Crystal record: SrAlSnH (P3m1)

This crystal was modelled from SrAlGeH (P3m1) by replacing Ge by Sn.

We optimised the atoms and lattice with plane-wave r2SCAN in VASP, keeping the symmetry. We then ran G0W0@PBE (ABINIT) on the result. For comparison we relaxed it with PBEsol (GPAW) and the machine-learned potential PET-OMAD-S.

Computing times, on virtual CPUs of a shared Intel Xeon server
Method | k-points | One run
r2SCAN (VASP) | 8×8×6 | not given
PBEsol (GPAW) | 8×8×6 | 82 s on 2 CPUs
SCAN (VASP) | 8×8×6 | not given
HSE06@PBE (GPAW) | 5×5×3 | 48 s on 2 CPUs
G0W0@PBE (ABINIT) | 4×4×3 | not given
PET-OMAD-S | n/a | under 1 s on 1 CPU
One run is the wall time to compute the 4-atom cell from scratch, at fixed geometry with those k-points, plus any analysis of its bands, orbitals and charges, which differs between methods.

The G0W0@PBE k-mesh misses a band edge, which was reached by a step of 0.15 eV along the r2SCAN bands.

Property | r2SCAN | G0W0@PBE | PBEsol | PET-OMAD-S
Band gap (eV) | 0.86 | 1.02 | 0.63 | n/a
Formation energy (eV/atom) | −0.549 | n/a | −0.486 | −0.482
Volume per atom (Å³) | 22.41 | n/a | 21.54 | 21.41
Bulk modulus (GPa) | 45 | n/a | 44 | 42
Harmonic-mean electron mass (m_e) | 0.282 | n/a | 0.215 | n/a
Harmonic-mean hole mass (m_e) | 0.19 | n/a | 0.86 | n/a
Shear modulus (GPa) | 34 | n/a | 34 | 29
Debye temperature from elasticity (K) | 328 | n/a | 322 | 299
Highest TO phonon at Γ (cm⁻¹) | n/a | n/a | 1264 | 1257

In r2SCAN the gap is indirect; the valence edge is mainly Sn p.

At 0 K, PBEsol finds no imaginary vibration at the zone centre.

data_SrAlSnH
_symmetry_space_group_name_H-M 'P3m1'
_symmetry_Int_Tables_number 156
_cell_length_a 4.494
_cell_length_b 4.494
_cell_length_c 5.126
_cell_angle_alpha 90
_cell_angle_beta 90
_cell_angle_gamma 120
loop_
_atom_site_label
_atom_site_fract_x
_atom_site_fract_y
_atom_site_fract_z
H1 0 0 0.106
Al1 0 0 0.4413
Sn1 0.6667 0.3333 0.5676
Sr1 0.3333 0.6667 0.0143

Sr has 3 H at 2.64 Å.